Relaxed structures: Co2FeSi

In Co2FeSi, one Fe atom in 8 was replaced by Mn or Ni. All runs used one cell of 32 atoms, in which the atoms and the lattice relaxed.

Mn substituting for Fe in Co2FeSi (P4/mmm), 1 in 8, spin-polarized, relaxed in PBEsol (VASP):
{"group": "I4/mmm", "cell": {"a": 7.762, "c": 11.399}, "sites": [["Co", "16n", 0, 0.2502, 0.3753], ["Co", "16n", 0, 0.2508, 0.1261], ["Fe", "2b", 0, 0, 0.5], ["Fe", "4c", 0, 0.5, 0], ["Fe", "4d", 0, 0.5, 0.25], ["Fe", "4e", 0, 0, 0.2509], ["Mn", "2a", 0, 0, 0], ["Si", "8f", 0.25, 0.25, 0.25], ["Si", "8h", 0.2487, 0.2487, 0]]}

Ni substituting for Fe in Co2FeSi (P4/mmm), 1 in 8, spin-polarized, relaxed in PBEsol (VASP):
{"group": "I4/mmm", "cell": {"a": 7.727, "c": 11.434}, "sites": [["Co", "16n", 0, 0.2487, 0.3764], ["Co", "16n", 0, 0.2527, 0.1283], ["Fe", "2b", 0, 0, 0.5], ["Fe", "4c", 0, 0.5, 0], ["Fe", "4d", 0, 0.5, 0.25], ["Fe", "4e", 0, 0, 0.2476], ["Ni", "2a", 0, 0, 0], ["Si", "8f", 0.25, 0.25, 0.25], ["Si", "8h", 0.2449, 0.2449, 0]]}
